Relaxed structures: ScSe

In ScSe, every Se atom was replaced by N, S or Sb. Each began in the structure of ScSe, and the atoms and the lattice relaxed within its symmetry.

ScSe (Fm-3m), relaxed in PBE+SOC (SIESTA):
{"group": "Fm-3m", "cell": {"a": 5.501}, "sites": [["Sc", "4a", 0, 0, 0], ["Se", "4b", 0, 0, 0.5]]}

ScN (Fm-3m), relaxed in PBE+SOC (SIESTA):
{"group": "Fm-3m", "cell": {"a": 4.517}, "sites": [["N", "4b", 0, 0, 0.5], ["Sc", "4a", 0, 0, 0]]}

ScS (Fm-3m), relaxed in PBE+SOC (SIESTA):
{"group": "Fm-3m", "cell": {"a": 5.223}, "sites": [["S", "4b", 0, 0, 0.5], ["Sc", "4a", 0, 0, 0]]}

ScSb (Fm-3m), relaxed in PBE+SOC (SIESTA):
{"group": "Fm-3m", "cell": {"a": 5.904}, "sites": [["Sb", "4b", 0, 0, 0.5], ["Sc", "4a", 0, 0, 0]]}

ScS (Fm-3m), held on the lattice of ScSe, relaxed in PBEsol (our DFT code):
{"group": "Fm-3m", "cell": {"a": 5.396}, "sites": [["S", "4b", 0, 0, 0.5], ["Sc", "4a", 0, 0, 0]]}

ScS (Fm-3m), held on the lattice of ScSe, relaxed in PBE (GPAW):
{"group": "Fm-3m", "cell": {"a": 5.473}, "sites": [["S", "4b", 0, 0, 0.5], ["Sc", "4a", 0, 0, 0]]}

ScS (Fm-3m), held on the lattice of ScSe, relaxed in r2SCAN (our DFT code):
{"group": "Fm-3m", "cell": {"a": 5.462}, "sites": [["S", "4b", 0, 0, 0.5], ["Sc", "4a", 0, 0, 0]]}

ScS (Fm-3m), held on the lattice of ScSe, relaxed in PBE+SOC (SIESTA):
{"group": "Fm-3m", "cell": {"a": 5.501}, "sites": [["S", "4b", 0, 0, 0.5], ["Sc", "4a", 0, 0, 0]]}
